Relaxed structures: RhCo6Pd

In RhCo6Pd, a fraction x of the Rh atoms was replaced by Cu. Every composition used one cell of 16 atoms with 2 of these sites, and the atoms and the lattice relaxed.

RhCo6Pd (Amm2), spin-polarized, relaxed in PBEsol (VASP):
{"group": "Amm2", "cell": {"a": 4.055, "b": 5.098, "c": 8.843}, "sites": [["Co", "2a", 0, 0, 0.5085], ["Co", "2b", 0.5, 0, 0.8259], ["Co", "4d", 0, 0.2375, 0.7457], ["Co", "4e", 0.5, 0.239, 0.5871], ["Pd", "2b", 0.5, 0, 0.3335], ["Rh", "2a", 0, 0, 0.9998]]}

CuCo6Pd (Amm2), spin-polarized, relaxed in PBEsol (VASP):
{"group": "Amm2", "cell": {"a": 4.054, "b": 5.043, "c": 8.708}, "sites": [["Co", "2a", 0, 0, 0.493], ["Co", "2b", 0.5, 0, 0.1683], ["Co", "4d", 0, 0.239, 0.2534], ["Co", "4e", 0.5, 0.2471, 0.416], ["Cu", "2a", 0, 0, 0.9996], ["Pd", "2b", 0.5, 0, 0.667]]}
